Relaxed structures: NiAuSn8

Films of NiAuSn8 with (010) faces were cut to different thicknesses. Each has the bulk's composition, and bare surfaces. Indices refer to the conventional cell of the ordered crystal (C222). The in-plane lattice was held at the bulk's, and all atoms relaxed.

NiAuSn8 (C222), relaxed in PBE:
{"group": "C222", "cell": {"a": 6.52, "b": 11.643, "c": 6.558}, "sites": [["Au", "2a", 0, 0, 0], ["Ni", "2c", 0, 0.5, 0.5], ["Sn", "8l", 0.1539, 0.3733, 0.1825], ["Sn", "8l", 0.1787, 0.123, 0.6575]]}

The (010) surface of NiAuSn8 (C222), 5.8 Å film, relaxed in PBE:
10
Lattice="6.5194 0 0 0 6.5579 0 0 0 15.9497" pbc="T T F"
Sn 5.546 1.159 6.61
Sn 2.112 2.296 6.612
Sn 4.408 4.261 6.612
Sn 0.973 5.399 6.61
Au 3.26 0 7.975
Ni 0 3.279 7.975
Sn 0.973 1.159 9.34
Sn 4.408 2.296 9.338
Sn 2.112 4.261 9.338
Sn 5.546 5.399 9.34

The (010) surface of NiAuSn8 (C222), 11.6 Å film, relaxed in PBE:
20
Lattice="6.5194 0 0 0 6.5579 0 0 0 21.7713" pbc="T T F"
Sn 5.532 1.188 6.583
Sn 2.064 2.29 6.594
Sn 4.455 4.268 6.594
Sn 0.987 5.369 6.583
Au 3.26 0 8.039
Ni 0 3.279 8.126
Sn 0.986 1.147 9.416
Sn 4.393 2.287 9.372
Sn 2.126 4.271 9.372
Sn 5.533 5.411 9.416
Sn 2.274 1.147 12.355
Sn 5.386 2.287 12.399
Sn 1.133 4.271 12.399
Sn 4.246 5.411 12.355
Ni 3.26 3.279 13.646
Au 0 0 13.733
Sn 4.247 1.188 15.188
Sn 1.195 2.29 15.177
Sn 5.324 4.268 15.177
Sn 2.272 5.37 15.188

The (010) surface of NiAuSn8 (C222), 17.5 Å film, relaxed in PBE:
30
Lattice="6.5194 0 0 0 6.5579 0 0 0 27.5929" pbc="T T F"
Sn 5.538 1.201 6.588
Sn 2.06 2.288 6.597
Sn 4.459 4.27 6.597
Sn 0.981 5.357 6.588
Au 3.26 0 8.038
Ni 0 3.279 8.146
Sn 0.979 1.154 9.427
Sn 4.388 2.277 9.393
Sn 2.132 4.281 9.393
Sn 5.541 5.404 9.427
Sn 2.26 1.177 12.315
Sn 4.259 5.381 12.315
Sn 5.348 2.268 12.394
Sn 1.171 4.29 12.394
Au 0 0 13.796
Ni 3.26 3.279 13.796
Sn 1.171 2.268 15.199
Sn 5.348 4.29 15.199
Sn 4.259 1.177 15.278
Sn 2.26 5.381 15.278
Sn 5.541 1.154 18.166
Sn 2.132 2.276 18.2
Sn 4.388 4.281 18.2
Sn 0.979 5.404 18.166
Ni 0 3.279 19.447
Au 3.26 0 19.555
Sn 0.981 1.201 21.005
Sn 4.459 2.288 20.995
Sn 2.06 4.27 20.995
Sn 5.538 5.357 21.005
